Crystal record: Cd6S3Se2Te (R3m)

Cd6S3Se2Te was built from Zn6S3Se2Te (R3m; itself made from ZnS by substitution) by replacing Zn by Cd.

We optimised the atoms and lattice with plane-wave r2SCAN in our DFT code, keeping the symmetry. We then ran the hybrid HSE06 (VASP) on the result.

Computing times, on virtual CPUs of a shared AMD EPYC server
Method | k-points | One run
r2SCAN (our DFT code) | 7×7×7 | 3.2 min on 2 CPUs
SCAN+rVV10 (VASP) | 7×7×7 | not given
HSE06 (VASP) | 4×4×4 | not given
PBE0-1/3 (our DFT code) | 4×4×4 | 1.7 min on 6 CPUs
One run is the wall time to compute the 12-atom cell from scratch, at fixed geometry with those k-points, plus any analysis of its bands, orbitals and charges, which differs between methods.

Spin-orbit coupling is left out of the properties listed below, though the crystal holds Te. The formation energy's elemental references include the S8 molecule. For the thermal conductivity, force constants were fitted to randomly displaced supercells, with k-meshes of their own, for the phonons' Boltzmann equation with three-phonon, four-phonon and isotope scattering. The crystal is perfect, ordered and at its 0 K volume, and conduction and scattering by electrons are left out. With r2SCAN or PBEsol, half of about 90 measured crystals came within a fifth and nine in ten within a factor of 2, not counting the softest and most anharmonic, for which no value is given. Where a gap was too narrow for Born charges, long-range dipole forces are left out, which in tests changed a value by up to about 10%. A random alloy can conduct several times less than an ordered one, and tens of times less if its masses differ widely. A learned potential lacks long-range dipole forces, and is typically 10 to 25% from DFT.

The crystal is trigonal, R3m (No. 160, hexagonal axes), with a = 4.295 Å, c = 63.198 Å. Its sites are S 3a (0, 0, 0.9582), 3a (0, 0, 0.7931), 3a (0, 0, 0.6770); Cd 3a (0, 0, 0.4477), 3a (0, 0, 0.8334), 3a (0, 0, 0.6132), 3a (0, 0, 0.7171), 3a (0, 0, 0.9985), 3a (0, 0, 0.2233); Se 3a (0, 0, 0.5711), 3a (0, 0, 0.1813); Te 3a (0, 0, 0.4029).

Property | Method and value
Band gap (eV) | r2SCAN gives 0.33, HSE06 gives 0.77
Formation energy (eV/atom) | r2SCAN gives −0.736
Volume per atom (Å³) | r2SCAN gives 28.05
Mean lattice thermal conductivity at 300 K (W/(m K)) | r2SCAN gives 4.06

In r2SCAN the valence edge is mainly Te p; the conduction edge is mainly Cd s. PBE0-1/3 typically makes a semiconductor's gap 1.1 eV too wide. The hybrid PBE0-1/3 in our DFT code disagrees on the band gap, giving 1.89 eV. Local-orbital vdW-DF2 in the program SIESTA disagrees on the band gap, giving 0.00 eV.

At 0 K, r2SCAN finds no imaginary vibration at the zone centre.